Relaxed structures: EuCuTeF

In EuCuTeF, every Cu atom was replaced by Li, Ag or Au. Each began in the structure of EuCuTeF, and the atoms and the lattice relaxed within its symmetry.

EuCuTeF (P4/nmm), spin-polarized, relaxed in PBEsol (our DFT code):
{"group": "P4/nmm", "origin": 2, "cell": {"a": 4.145, "c": 8.969}, "sites": [["Cu", "2a", 0.25, 0.75, 0], ["Eu", "2c", 0.25, 0.25, 0.6546], ["F", "2b", 0.25, 0.75, 0.5], ["Te", "2c", 0.25, 0.25, 0.1796]]}

EuCuTeF (P4/nmm), spin-polarized, relaxed in PBEsol+U (VASP):
{"group": "P4/nmm", "origin": 2, "cell": {"a": 4.187, "c": 9.001}, "sites": [["Cu", "2a", 0.25, 0.75, 0], ["Eu", "2c", 0.25, 0.25, 0.6522], ["F", "2b", 0.25, 0.75, 0.5], ["Te", "2c", 0.25, 0.25, 0.1767]]}

EuCuTeF (P4/nmm), spin-polarized, relaxed in vdW-DF2 (VASP):
{"group": "P4/nmm", "origin": 2, "cell": {"a": 4.336, "c": 9.575}, "sites": [["Cu", "2a", 0.25, 0.75, 0], ["Eu", "2c", 0.25, 0.25, 0.6461], ["F", "2b", 0.25, 0.75, 0.5], ["Te", "2c", 0.25, 0.25, 0.1821]]}

EuCuTeF (P4/nmm), spin-polarized, relaxed in r2SCAN (our DFT code):
{"group": "P4/nmm", "origin": 2, "cell": {"a": 4.206, "c": 9.143}, "sites": [["Cu", "2a", 0.25, 0.75, 0], ["Eu", "2c", 0.25, 0.25, 0.6507], ["F", "2b", 0.25, 0.75, 0.5], ["Te", "2c", 0.25, 0.25, 0.1769]]}

EuCuTeF (P4/nmm), spin-polarized, relaxed in HSE06 (our DFT code):
{"group": "P4/nmm", "origin": 2, "cell": {"a": 4.242, "c": 9.261}, "sites": [["Cu", "2a", 0.25, 0.75, 0], ["Eu", "2c", 0.25, 0.25, 0.6489], ["F", "2b", 0.25, 0.75, 0.5], ["Te", "2c", 0.25, 0.25, 0.1757]]}

EuLiTeF (P4/nmm), spin-polarized, relaxed in r2SCAN (our DFT code):
{"group": "P4/nmm", "origin": 2, "cell": {"a": 4.28, "c": 9.459}, "sites": [["Eu", "2c", 0.25, 0.25, 0.6401], ["F", "2b", 0.25, 0.75, 0.5], ["Li", "2a", 0.25, 0.75, 0], ["Te", "2c", 0.25, 0.25, 0.1844]]}

EuLiTeF (P4/nmm), spin-polarized, relaxed in HSE06 (our DFT code):
{"group": "P4/nmm", "origin": 2, "cell": {"a": 4.295, "c": 9.526}, "sites": [["Eu", "2c", 0.25, 0.25, 0.6411], ["F", "2b", 0.25, 0.75, 0.5], ["Li", "2a", 0.25, 0.75, 0], ["Te", "2c", 0.25, 0.25, 0.1809]]}

EuAgTeF (P4/nmm), spin-polarized, relaxed in r2SCAN (our DFT code):
{"group": "P4/nmm", "origin": 2, "cell": {"a": 4.291, "c": 9.675}, "sites": [["Ag", "2a", 0.25, 0.75, 0], ["Eu", "2c", 0.25, 0.25, 0.6384], ["F", "2b", 0.25, 0.75, 0.5], ["Te", "2c", 0.25, 0.25, 0.2021]]}

EuAgTeF (P4/nmm), spin-polarized, relaxed in HSE06 (our DFT code):
{"group": "P4/nmm", "origin": 2, "cell": {"a": 4.336, "c": 9.686}, "sites": [["Ag", "2a", 0.25, 0.75, 0], ["Eu", "2c", 0.25, 0.25, 0.6383], ["F", "2b", 0.25, 0.75, 0.5], ["Te", "2c", 0.25, 0.25, 0.1983]]}

EuAuTeF (P4/nmm), spin-polarized, unstable to distortion according to a learned potential, relaxed in PBEsol+U (VASP):
{"group": "P4/nmm", "origin": 2, "cell": {"a": 4.287, "c": 9.228}, "sites": [["Au", "2a", 0.25, 0.75, 0], ["Eu", "2c", 0.25, 0.25, 0.6454], ["F", "2b", 0.25, 0.75, 0.5], ["Te", "2c", 0.25, 0.25, 0.2025]]}

EuAuTeF (P4/nmm), spin-polarized, unstable to distortion according to a learned potential, relaxed in vdW-DF2 (VASP) (doubtful: it relaxed to a cell whose proportions differ from the given one's by over 8%):
{"group": "P4/nmm", "origin": 2, "cell": {"a": 4.319, "c": 10.528}, "sites": [["Au", "2a", 0.25, 0.75, 0], ["Eu", "2c", 0.25, 0.25, 0.6357], ["F", "2b", 0.25, 0.75, 0.5], ["Te", "2c", 0.25, 0.25, 0.2164]]}

EuAuTeF (P4/nmm), spin-polarized, unstable to distortion according to a learned potential, relaxed in r2SCAN (our DFT code):
{"group": "P4/nmm", "origin": 2, "cell": {"a": 4.268, "c": 9.599}, "sites": [["Au", "2a", 0.25, 0.75, 0], ["Eu", "2c", 0.25, 0.25, 0.6422], ["F", "2b", 0.25, 0.75, 0.5], ["Te", "2c", 0.25, 0.25, 0.2046]]}

EuAuTeF (P4/nmm), spin-polarized, unstable to distortion according to a learned potential, relaxed in HSE06 (our DFT code):
{"group": "P4/nmm", "origin": 2, "cell": {"a": 4.329, "c": 9.512}, "sites": [["Au", "2a", 0.25, 0.75, 0], ["Eu", "2c", 0.25, 0.25, 0.6425], ["F", "2b", 0.25, 0.75, 0.5], ["Te", "2c", 0.25, 0.25, 0.1988]]}
